Relaxed structures: SrHfCu2Sb4

In SrHfCu2Sb4 at 2 GPa, every Cu atom was replaced by Ni, Zn or Ag. Each began in the structure of SrHfCu2Sb4, and the atoms and the lattice relaxed at 2 GPa within its symmetry.

SrHfNi2Sb4 (P4mm), at 2 GPa, relaxed in PBE (VASP):
{"group": "P4mm", "cell": {"a": 4.339, "c": 9.505}, "sites": [["Hf", "1b", 0.5, 0.5, 0.7234], ["Ni", "2c", 0, 0.5, 0.5257], ["Sb", "1a", 0, 0, 0.6617], ["Sb", "1b", 0.5, 0.5, 0.3828], ["Sb", "2c", 0, 0.5, 0.9654], ["Sr", "1a", 0, 0, 0.2499]]}

SrHfZn2Sb4 (P4mm), at 2 GPa, relaxed in PBE (VASP):
{"group": "P4mm", "cell": {"a": 4.34, "c": 10.409}, "sites": [["Hf", "1b", 0.5, 0.5, 0.7721], ["Sb", "1a", 0, 0, 0.6857], ["Sb", "1b", 0.5, 0.5, 0.3469], ["Sb", "2c", 0, 0.5, 0.972], ["Sr", "1a", 0, 0, 0.2249], ["Zn", "2c", 0, 0.5, 0.5132]]}

SrHfAg2Sb4 (P4mm), at 2 GPa, relaxed in PBE (VASP):
{"group": "P4mm", "cell": {"a": 4.296, "c": 10.616}, "sites": [["Ag", "2c", 0, 0.5, 0.5133], ["Hf", "1b", 0.5, 0.5, 0.7634], ["Sb", "1a", 0, 0, 0.6941], ["Sb", "1b", 0.5, 0.5, 0.3388], ["Sb", "2c", 0, 0.5, 0.9727], ["Sr", "1a", 0, 0, 0.2317]]}
